Crystal record: Sc5SbSe4 (Immm)

The starting structure is a calculated one from the Alexandria database (agm006092467).

Our DFT code relaxed the cell in r2SCAN, with our DFT code's soft PAW datasets, plane waves to 500 eV, Gaussian smearing of 0.1 eV. That geometry also served for the hybrid HSE06 (our DFT code). A copy was also relaxed with PBEsol (our DFT code) and the machine-learned potential MACE-MPA-0.

Computing times, on virtual CPUs of a shared AMD EPYC server
Method | k-points | One run
r2SCAN (our DFT code) | 6×6×9 | 2.4 min on 1 CPU
r2SCAN (VASP) | 6×6×9 | not given
PBEsol (our DFT code) | 6×6×9 | 78 s on 1 CPU
r2SCAN+SOC (our DFT code) | 6×6×9 | 1.7 min on 4 CPUs
HSE06 (our DFT code) | 6×6×9 | 58 s on 12 CPUs
MACE-MPA-0 | n/a | under 1 s on 1 CPU
One run is the wall time to compute the 10-atom cell from scratch, at fixed geometry with those k-points, plus any analysis of its bands, orbitals and charges, which differs between methods.

HSE06 tends to make a metal's bands too wide and its moments too large, so a GGA is often nearer to measurement. The density of states is a broadened average over interpolated bands, and can be 20% or more from the value at the Fermi level itself.

{"space_group": "Immm (No. 71)", "abc_angstrom": [3.924, 5.567, 19.598], "angles": [90, 90, 90], "sites": [["Sc", "2a", 0, 0, 0], ["Sc", "4i", 0, 0, 0.1993], ["Sc", "4i", 0, 0, 0.3932], ["Se", "4j", 0.5, 0, 0.1011], ["Se", "4j", 0, 0.5, 0.2033], ["Sb", "2d", 0, 0.5, 0]]}

Property | r2SCAN | HSE06 | PBEsol | MACE-MPA-0
Formation energy (eV/atom) | −1.672 | n/a | −1.529 | −1.458
Volume per atom (Å³) | 21.40 | n/a | 20.61 | 21.47
Bulk modulus (GPa) | n/a | n/a | 86 | 68
Density of states at E_F (states/eV per atom) | 0.56 | 0.46 | 0.54 | n/a
Shear modulus (GPa) | n/a | n/a | 43 | 38
Debye temperature from elasticity (K) | n/a | n/a | 343 | 323
Highest phonon at Γ (cm⁻¹) | n/a | n/a | 299 | 267

It has no band gap in r2SCAN, and the states at the Fermi level are mainly Sc d. It has none in HSE06 either.

At 0 K, PBEsol finds no imaginary vibration at the zone centre.